Relaxed structures: FeNi5

In FeNi5, every Fe atom was replaced by Mn or Pd. Each began in the structure of FeNi5, and the atoms and the lattice relaxed within its symmetry.

PdNi5 (C2/m), spin-polarized, relaxed in PBEsol (VASP):
{"group": "C2/m", "cell": {"a": 10.762, "b": 2.542, "c": 5.04, "beta": 103.44}, "sites": [["Ni", "2c", 0, 0, 0.5], ["Ni", "4i", 0.17, 0.5, 0.3434], ["Ni", "4i", 0.1724, 0.5, 0.8285], ["Pd", "2a", 0, 0, 0]]}

PdNi5 (C2/m), held on the lattice of FeNi5, spin-polarized, relaxed in PBEsol (VASP):
{"group": "C2/m", "cell": {"a": 10.713, "b": 2.458, "c": 4.923, "beta": 103.35}, "sites": [["Ni", "2c", 0, 0, 0.5], ["Ni", "4i", 0.1699, 0.5, 0.3427], ["Ni", "4i", 0.1722, 0.5, 0.829], ["Pd", "2a", 0, 0, 0]]}
